Relaxed structures: Al5BN6

In Al5BN6, every Al atom was replaced by Sc or In. Each began in the structure of Al5BN6, and the atoms and the lattice relaxed within its symmetry.

Al5BN6 (R3), relaxed in r2SCAN+rVV10 (VASP):
{"group": "R3", "cell": {"a": 5.229, "c": 14.499}, "sites": [["Al", "3a", 0, 0, 0.3375], ["Al", "3a", 0, 0, 0.6618], ["Al", "9b", 0.0027, 0.3443, 0.4991], ["B", "3a", 0, 0, 0.0013], ["N", "3a", 0, 0, 0.1157], ["N", "3a", 0, 0, 0.4669], ["N", "3a", 0, 0, 0.7886], ["N", "9b", 0.0083, 0.3017, 0.9637]]}

Sc5BN6 (R32), relaxed in PBEsol (VASP):
{"group": "R32", "cell": {"a": 5.996, "c": 14.141}, "sites": [["B", "3b", 0, 0, 0.5], ["N", "3a", 0, 0, 0], ["N", "6c", 0, 0, 0.3033], ["N", "9e", 0, 0.2583, 0.5], ["Sc", "6c", 0, 0, 0.1606], ["Sc", "9d", 0, 0.3495, 0]]}

Sc5BN6 (R32), relaxed in r2SCAN+rVV10 (VASP):
{"group": "R32", "cell": {"a": 6.019, "c": 14.259}, "sites": [["B", "3b", 0, 0, 0.5], ["N", "3a", 0, 0, 0], ["N", "6c", 0, 0, 0.303], ["N", "9e", 0, 0.2572, 0.5], ["Sc", "6c", 0, 0, 0.1606], ["Sc", "9d", 0, 0.3496, 0]]}

In5BN6 (R3), relaxed in PBEsol (VASP):
{"group": "R3", "cell": {"a": 5.842, "c": 16.208}, "sites": [["B", "3a", 0, 0, 0], ["In", "3a", 0, 0, 0.3435], ["In", "3a", 0, 0, 0.6532], ["In", "9b", 0.0263, 0.3358, 0.8337], ["N", "3a", 0, 0, 0.1012], ["N", "3a", 0, 0, 0.4776], ["N", "3a", 0, 0, 0.7816], ["N", "9b", 0.0172, 0.2742, 0.9673]]}

In5BN6 (R3), relaxed in r2SCAN+rVV10 (VASP):
{"group": "R3", "cell": {"a": 5.853, "c": 16.2}, "sites": [["B", "3a", 0, 0, 0.9999], ["In", "3a", 0, 0, 0.3473], ["In", "3a", 0, 0, 0.6563], ["In", "9b", 0.0021, 0.3597, 0.4998], ["N", "3a", 0, 0, 0.2186], ["N", "3a", 0, 0, 0.5218], ["N", "3a", 0, 0, 0.8984], ["N", "9b", 0.0758, 0.3913, 0.6994]]}
